Trigonal ZnAlPTe from first principles

This crystal was built from ZnAlSbTe (R3m) by replacing Sb by P.

r2SCAN: meta-GGA DFT (our DFT code), gave the structure
HSE06: hybrid DFT (VASP), relaxed for itself

Computing times, on virtual CPUs of a shared AMD EPYC server
Method | k-points | One run
r2SCAN (our DFT code) | 9×9×9 | 57 s on 1 CPU
OFR2 (VASP) | 9×9×9 | not given
LC-ωPBE (VASP) | 5×5×5 | not given
HSE06 (VASP) | 4×4×4 | not given
One run is the wall time to compute the 4-atom cell from scratch, at fixed geometry with those k-points, plus any analysis of its bands, orbitals and charges, which differs between methods. Semilocal runs correct the energies, forces and stresses of HSE06 (VASP) for a coarse k-mesh, and a single run's time leaves them out.

Spin-orbit coupling is left out of the properties listed below, though the crystal holds Te. The formation energy's elemental references include orthorhombic P. For the thermal conductivity, force constants were fitted to randomly displaced supercells, with k-meshes of their own, for the phonons' Boltzmann equation with three-phonon, four-phonon and isotope scattering. The crystal is perfect, ordered and at its 0 K volume, and conduction and scattering by electrons are left out. With r2SCAN or PBEsol, half of about 90 measured crystals came within a fifth and nine in ten within a factor of 2, not counting the softest and most anharmonic, for which no value is given. A learned potential lacks long-range dipole forces, and is typically 10 to 25% from DFT. The HSE06 k-mesh is coarse, which can put its gap about 0.05 eV off.

The crystal is trigonal (R3m). Its primitive cell in POSCAR format:
ZnAlPTe
1.0
4.0567 0 0
-2.0284 -3.5132 0
0 2.3422 -6.766
Al Zn P Te
1 1 1 1
Direct
0.4892 0.9783 0.4675
0.0088 0.0176 0.0264
0.1238 0.2477 0.3715
0.6205 0.241 0.8615

Band gap (eV): r2SCAN gives 1.57, HSE06 gives 1.95
Formation energy (eV/atom): r2SCAN gives −0.565, HSE06 gives −0.567
Volume per atom (Å³): r2SCAN gives 24.11, HSE06 gives 24.20
Mean lattice thermal conductivity at 300 K (W/(m K)): r2SCAN gives 22.7

In r2SCAN the gap is indirect; the valence edge is mainly Te p. LC-ωPBE typically makes a semiconductor's gap 4.5 eV too wide. The hybrid LC-ωPBE in the program VASP disagrees on the band gap, giving 6.41 eV. Local-orbital PBEsol in the program SIESTA disagrees on the formation energy, giving −0.357 eV/atom. Local-orbital rev-vdW-DF2 in the program CP2K has no result, as it failed a test of convergence. The cohesive energies that follow leave out zero-point motion and spin-orbit coupling. Auxiliary-field quantum Monte Carlo (AFQMC, in our DFT code with VASP) gives a cohesive energy of 3.29 ± 0.05 eV/atom at the r2SCAN geometry, while PBEsol gives 3.44, r2SCAN gives 3.25, Hartree-Fock gives 1.87 and the RPA on Hartree-Fock's orbitals gives 2.97.

At 0 K, r2SCAN finds no imaginary vibration at the zone centre.